Relaxed structures: Fe3AlC

Biaxial strain was applied to Fe3AlC in the (110) plane. Positive strain is tensile. Indices refer to the conventional cell of the ordered crystal (Pm-3m). The atoms and the rest of the lattice relaxed, so that the only stress is the imposed one.

Fe3AlC (Pm-3m), -0.75% biaxial strain in the (110) plane, spin-polarized, relaxed in PBEsol (VASP) (doubtful):
{"group": "Cmmm", "cell": {"a": 5.211, "b": 5.248, "c": 3.685}, "sites": [["Al", "2a", 0, 0, 0], ["C", "2c", 0, 0.5, 0.5], ["Fe", "2b", 0, 0.5, 0], ["Fe", "4f", 0.25, 0.25, 0.5]]}

Fe3AlC (Pm-3m), -2.25% biaxial strain in the (110) plane, other dimensions held, spin-polarized, relaxed in PBEsol (VASP):
{"group": "Cmmm", "cell": {"a": 5.132, "b": 5.25, "c": 3.629}, "sites": [["Al", "2a", 0, 0, 0], ["C", "2c", 0, 0.5, 0.5], ["Fe", "2b", 0, 0.5, 0], ["Fe", "4f", 0.25, 0.25, 0.5]]}
